Relaxed structures: In7GaSe7S

One point defect at a time was put into In7GaSe7S: In vacancy (site 2 of 7); In vacancy (site 5 of 7). The perfect cell has 32 atoms. Its lattice was held, and the atoms relaxed.

In7GaSe7S (Pm), relaxed in r2SCAN+D4 (our DFT code):
{"group": "Pm", "cell": {"a": 6.887, "b": 3.971, "c": 16.844, "beta": 90.08}, "sites": [["Ga", "1a", 0.3403, 0, 0.917], ["In", "1a", 0.3393, 0, 0.0737], ["In", "1a", 0.9943, 0, 0.4154], ["In", "1a", 0.9972, 0, 0.5809], ["In", "1b", 0.499, 0.5, 0.5813], ["In", "1b", 0.5013, 0.5, 0.4156], ["In", "1b", 0.8305, 0.5, 0.9197], ["In", "1b", 0.8332, 0.5, 0.0841], ["S", "1b", 0.831, 0.5, 0.3488], ["Se", "1a", 0.3305, 0, 0.3397], ["Se", "1a", 0.3306, 0, 0.6573], ["Se", "1a", 0.6527, 0, 0.845], ["Se", "1a", 0.6635, 0, 0.1585], ["Se", "1b", 0.1753, 0.5, 0.1521], ["Se", "1b", 0.1822, 0.5, 0.8527], ["Se", "1b", 0.8324, 0.5, 0.6583]]}

In7GaSe7S (Pm), relaxed in LDA (SIESTA):
{"group": "Pm", "cell": {"a": 6.845, "b": 3.947, "c": 16.14, "beta": 90.06}, "sites": [["Ga", "1a", 0.3393, 0, 0.9155], ["In", "1a", 0.3389, 0, 0.0767], ["In", "1a", 0.9925, 0, 0.4117], ["In", "1a", 0.9965, 0, 0.582], ["In", "1b", 0.5004, 0.5, 0.5835], ["In", "1b", 0.5037, 0.5, 0.4133], ["In", "1b", 0.8309, 0.5, 0.9178], ["In", "1b", 0.8328, 0.5, 0.0869], ["S", "1b", 0.831, 0.5, 0.3402], ["Se", "1a", 0.3301, 0, 0.6632], ["Se", "1a", 0.331, 0, 0.3333], ["Se", "1a", 0.6529, 0, 0.8388], ["Se", "1a", 0.6632, 0, 0.1661], ["Se", "1b", 0.1747, 0.5, 0.1598], ["Se", "1b", 0.1817, 0.5, 0.8463], ["Se", "1b", 0.8337, 0.5, 0.6649]]}

A neutral In vacancy (site 2 of 7) in In7GaSe7S (Pm), 32-atom cell, relaxed in r2SCAN+D3(BJ) (our DFT code):
31
Lattice="0 -7.9314 0 -6.8789 -3.9657 0.0043 0.0109 3.9657 -16.7335" pbc="T T T"
In -4.451 -3.966 -15.486
In -4.456 0 -15.464
In -1.076 -1.98 -15.278
In -1.076 1.98 -15.278
Se -5.589 -5.939 -14.153
Se -5.589 -1.992 -14.153
Se -2.24 -3.966 -14.029
Se -2.242 0 -14.023
Se -4.904 -7.931 -11.076
S -1.6 -5.94 -10.923
S -1.6 -1.992 -10.923
In -0.466 -3.966 -10.05
In -3.732 -5.969 -9.757
Se -5.594 -3.966 -9.843
In -3.732 -1.962 -9.757
In -6.737 -7.931 -7.276
In -6.382 -3.966 -7.309
In -3.283 -6.061 -7.016
In -3.283 -1.871 -7.016
Se -0.853 -6.074 -6.023
Se -0.853 -1.858 -6.023
Se -4.577 -7.931 -5.697
Se -4.276 -3.966 -5.734
Se -2.289 -7.931 -2.605
Se -2.284 -3.966 -2.589
Se -5.535 -9.918 -2.464
Se -5.535 -5.945 -2.464
Ga -4.443 -7.931 -1.397
Ga -4.443 -3.966 -1.378
In -1.072 -5.953 -1.322
In -1.072 -1.978 -1.322

A neutral In vacancy (site 2 of 7) in In7GaSe7S (Pm), 32-atom cell, relaxed in rVV10 (our DFT code):
31
Lattice="0 -8.1238 0 -7.0409 -4.0619 0.004 0.0106 4.0619 -16.5688" pbc="T T T"
In -4.566 -4.062 -15.295
In -4.566 0 -15.272
In -1.107 -2.028 -15.093
In -1.107 2.028 -15.093
Se -5.729 -6.084 -13.942
Se -5.729 -2.04 -13.942
Se -2.294 -4.062 -13.822
Se -2.294 0 -13.812
Se -5.01 -8.124 -11.029
S -1.622 -6.089 -10.866
S -1.622 -2.035 -10.866
In -0.476 -4.062 -9.996
Se -5.745 -4.062 -9.814
In -3.818 -6.097 -9.701
In -3.818 -2.027 -9.701
In -6.905 -8.124 -7.173
In -6.548 -4.062 -7.207
In -3.351 -6.2 -6.911
In -3.351 -1.924 -6.911
Se -0.873 -6.219 -5.881
Se -0.873 -1.904 -5.881
Se -4.679 -8.124 -5.584
Se -4.389 -4.062 -5.61
Se -2.342 -8.124 -2.655
Se -2.334 -4.062 -2.64
Se -5.663 -10.159 -2.526
Se -5.663 -6.088 -2.526
Ga -4.551 -8.124 -1.426
In -1.089 -6.098 -1.357
Ga -4.551 -4.062 -1.406
In -1.089 -2.026 -1.357

A neutral In vacancy (site 2 of 7) in In7GaSe7S (Pm), 32-atom cell, relaxed in r2SCAN+D4 (our DFT code):
31
Lattice="0 -7.9426 0 -6.8869 -3.9713 0.0045 0.0114 3.9713 -16.8438" pbc="T T T"
In -4.456 -3.971 -15.593
In -4.46 0 -15.573
In -1.075 -1.983 -15.387
In -1.075 1.983 -15.387
Se -5.594 -5.949 -14.263
Se -5.594 -1.994 -14.263
Se -2.24 -3.971 -14.139
Se -2.242 0 -14.134
Se -4.91 -7.943 -11.134
S -1.607 -5.945 -10.981
S -1.607 -1.998 -10.981
In -0.468 -3.971 -10.111
Se -5.598 -3.971 -9.892
In -3.738 -5.979 -9.813
In -3.738 -1.964 -9.813
In -6.386 -3.971 -7.357
In -6.742 -7.943 -7.333
In -3.286 -6.07 -7.069
In -3.286 -1.873 -7.069
Se -0.852 -6.081 -6.08
Se -0.852 -1.862 -6.08
Se -4.276 -3.971 -5.785
Se -4.58 -7.943 -5.75
Se -2.294 -7.943 -2.604
Se -2.289 -3.971 -2.588
Se -5.543 -9.931 -2.463
Se -5.543 -5.954 -2.463
Ga -4.449 -7.943 -1.396
Ga -4.45 -3.971 -1.379
In -1.075 -5.961 -1.323
In -1.075 -1.981 -1.323

A neutral In vacancy (site 2 of 7) in In7GaSe7S (Pm), 32-atom cell, relaxed in LDA (SIESTA):
31
Lattice="0 -7.8946 0 -6.845 -3.9473 0.0035 0.0092 3.9473 -16.1398" pbc="T T T"
In -4.425 -3.947 -14.898
In -4.44 0 -14.879
In -1.092 -1.973 -14.704
In -1.092 1.973 -14.704
Se -5.576 -5.911 -13.561
Se -5.576 -1.984 -13.561
Se -2.229 -3.947 -13.407
Se -2.242 0 -13.413
Se -4.867 -7.895 -10.779
S -1.562 -5.938 -10.618
S -1.562 -1.957 -10.618
In -0.455 -3.947 -9.724
Se -5.605 -3.947 -9.592
In -3.712 -5.922 -9.454
In -3.712 -1.972 -9.454
In -6.706 -7.895 -6.999
In -6.364 -3.947 -7.039
In -3.262 -6.027 -6.749
In -3.262 -1.868 -6.749
Se -0.848 -6.043 -5.713
Se -0.848 -1.852 -5.713
Se -4.269 -3.947 -5.451
Se -4.551 -7.895 -5.417
Se -2.271 -7.895 -2.616
Se -2.265 -3.947 -2.592
Se -5.507 -9.872 -2.472
Se -5.507 -5.917 -2.472
Ga -4.417 -7.895 -1.373
Ga -4.422 -3.947 -1.354
In -1.063 -5.929 -1.308
In -1.063 -1.966 -1.308

A neutral In vacancy (site 5 of 7) in In7GaSe7S (Pm), 32-atom cell, relaxed in r2SCAN+D3(BJ) (our DFT code):
31
Lattice="0 -7.9314 0 -6.8789 -3.9657 0.0043 0.0109 3.9657 -16.7335" pbc="T T T"
In -4.478 -3.98 -15.515
In -4.478 0.014 -15.515
In -1.09 -1.983 -15.294
In -1.08 1.983 -15.285
Se -5.608 -5.949 -14.155
Se -5.576 -1.983 -14.198
Se -2.271 -3.967 -14.051
Se -2.271 0.001 -14.051
S -0.582 1.983 -11.202
S -1.029 -1.983 -10.934
Se -4.148 -7.522 -10.054
Se -4.148 -4.375 -10.054
In -6.805 -7.998 -9.864
In -6.805 -3.899 -9.864
In -3.173 -1.983 -9.633
In -3.874 -5.949 -7.715
In -0.352 -3.965 -7.139
In -0.352 -0.001 -7.139
In -3.717 -1.983 -6.785
Se -1.735 -5.949 -6.125
Se -4.893 -7.781 -5.924
Se -4.893 -4.117 -5.924
Se -1.353 -1.983 -5.692
Se -2.345 -7.931 -2.616
Se -2.345 -3.966 -2.616
Se -5.603 -9.914 -2.516
Se -5.6 -5.949 -2.477
Ga -4.504 -7.941 -1.421
Ga -4.504 -3.956 -1.421
In -1.131 -5.949 -1.34
In -1.137 -1.983 -1.329

A neutral In vacancy (site 5 of 7) in In7GaSe7S (Pm), 32-atom cell, relaxed in rVV10 (our DFT code):
31
Lattice="0 -8.1238 0 -7.0409 -4.0619 0.004 0.0106 4.0619 -16.5688" pbc="T T T"
In -4.617 -4.066 -15.279
In -4.617 0.005 -15.279
In -1.135 -2.031 -15.07
In -1.132 2.031 -15.059
Se -5.764 -6.093 -13.903
Se -5.746 -2.031 -13.923
Se -2.348 -4.061 -13.808
Se -2.348 -0.001 -13.808
S -0.783 2.031 -11.061
S -1.057 -2.031 -10.896
Se -4.265 -7.722 -10.157
Se -4.265 -4.463 -10.157
In -6.943 -8.178 -9.835
In -6.943 -4.008 -9.835
In -3.275 -2.031 -9.6
In -3.916 -6.093 -7.73
In -0.287 -4.054 -7.039
In -0.287 -0.008 -7.039
In -3.722 -2.031 -6.726
Se -1.731 -6.093 -6.064
Se -4.92 -7.963 -5.841
Se -4.92 -4.223 -5.841
Se -1.318 -2.031 -5.561
Se -2.418 -8.123 -2.63
Se -2.418 -4.062 -2.63
Se -5.749 -10.155 -2.544
Se -5.753 -6.093 -2.511
Ga -4.635 -8.129 -1.412
Ga -4.635 -4.057 -1.412
In -1.167 -6.093 -1.338
In -1.175 -2.031 -1.326

A neutral In vacancy (site 5 of 7) in In7GaSe7S (Pm), 32-atom cell, relaxed in r2SCAN+D4 (our DFT code):
31
Lattice="0 -7.9426 0 -6.8869 -3.9713 0.0045 0.0114 3.9713 -16.8438" pbc="T T T"
In -4.455 -3.986 -15.63
In -4.455 0.014 -15.63
In -1.064 -1.986 -15.412
In -1.053 1.986 -15.401
Se -5.587 -5.957 -14.273
Se -5.554 -1.986 -14.316
Se -2.244 -3.973 -14.169
Se -2.244 0.001 -14.169
S -0.545 1.986 -11.294
S -1.054 -1.986 -10.98
Se -4.172 -7.525 -10.077
Se -4.172 -4.389 -10.077
In -6.839 -8.017 -9.918
In -6.839 -3.897 -9.918
In -3.202 -1.986 -9.688
In -3.916 -5.957 -7.735
In -0.395 -3.981 -7.195
In -0.395 0.009 -7.195
In -3.776 -1.986 -6.833
Se -1.772 -5.957 -6.156
Se -4.948 -7.795 -5.963
Se -4.948 -4.119 -5.963
Se -1.4 -1.986 -5.765
Se -2.319 -7.943 -2.624
Se -2.319 -3.971 -2.624
Se -5.579 -9.928 -2.52
Se -5.576 -5.957 -2.483
Ga -4.48 -7.952 -1.426
Ga -4.48 -3.962 -1.426
In -1.104 -5.957 -1.349
In -1.109 -1.986 -1.337

A neutral In vacancy (site 5 of 7) in In7GaSe7S (Pm), 32-atom cell, relaxed in LDA (SIESTA):
31
Lattice="0 -7.8946 0 -6.845 -3.9473 0.0035 0.0092 3.9473 -16.1398" pbc="T T T"
In -4.524 -3.946 -14.872
In -4.524 -0.002 -14.872
In -1.152 -1.974 -14.672
In -1.152 1.974 -14.669
Se -5.643 -5.921 -13.514
Se -5.641 -1.974 -13.518
Se -2.324 -3.947 -13.398
Se -2.324 0 -13.398
S -0.992 -1.974 -10.695
S -0.828 1.974 -10.738
Se -4.11 -7.519 -9.943
Se -4.11 -4.323 -9.943
In -6.718 -7.928 -9.591
In -6.718 -3.914 -9.591
In -3.105 -1.974 -9.314
In -3.768 -5.921 -7.616
In -0.227 -3.907 -6.866
In -0.227 -0.04 -6.866
In -3.53 -1.974 -6.575
Se -1.644 -5.921 -5.961
Se -4.711 -7.72 -5.711
Se -4.711 -4.122 -5.711
Se -1.215 -1.974 -5.345
Se -2.391 -7.893 -2.576
Se -2.391 -3.949 -2.576
Se -5.629 -9.868 -2.471
Se -5.638 -5.921 -2.452
Ga -4.546 -7.895 -1.349
In -1.179 -5.921 -1.281
Ga -4.546 -3.946 -1.349
In -1.189 -1.974 -1.275
